Sc4Y2AlGaN8 (Fmmm)

Sc4Y2AlGaN8 was built from Sc2InGaN4 (Pmmm; itself made from ScN by substitution) by replacing In by Y, then replacing 50% of the Ga by Al in an ordered pattern.

PBEsol: plane-wave DFT (VASP), gave the structure
PET-OMAD-S: machine-learned potential, relaxed for itself
SCAN: meta-GGA DFT (VASP), at the PBEsol geometry

Computing times, on virtual CPUs of a shared server
Method | k-points | One run
PBEsol (VASP) | 5×5×5 | 3.6 min on 2 CPUs
SCAN (VASP) | 5×5×5 | 7.1 min on 2 CPUs
PET-OMAD-S | n/a | under 1 s on 1 CPU
One run is the wall time to compute the 16-atom cell from scratch, at fixed geometry with those k-points, plus any analysis of its bands, orbitals and charges, which differs between methods.

The crystal is orthorhombic (Fmmm). Its primitive cell in fractional coordinates:
a, b, c = 5.593, 5.593, 7.04 Å; α, β, γ = 75.35°, 75.35°, 111.3°
N 0.25 0.75 0
N 0.75 0.25 0
N 0.6095 0.6095 0.2745
N 0.116 0.116 0.2745
N 0.489 0.011 0.5
N 0.011 0.489 0.5
N 0.384 0.384 0.7255
N 0.8905 0.8905 0.7255
Sc 0.8697 0.3697 0.2606
Sc 0.3697 0.8697 0.2606
Sc 0.6303 0.1303 0.7394
Sc 0.1303 0.6303 0.7394
Al 0.25 0.25 0.5
Ga 0.75 0.75 0.5
Y 0.999 0.999 0.0021
Y 0.501 0.501 0.9979

At 0 K, PET-OMAD-S finds it unstable, with imaginary vibration at the zone centre (down to 113i cm⁻¹).

Property | PBEsol | PET-OMAD-S | SCAN
Band gap (eV) | 0.36 | n/a | 0.83
Formation energy (eV/atom) | −1.608 | −1.610 | n/a
Volume per atom (Å³) | 11.46 | 11.43 | n/a
Bulk modulus (GPa) | n/a | 192 | n/a
Harmonic-mean hole mass (m_e) | 0.36 | n/a | 0.41

In PBEsol the gap is direct in this ordered cell; the valence edge is mainly N p; the conduction edge is mainly Sc d and Y d.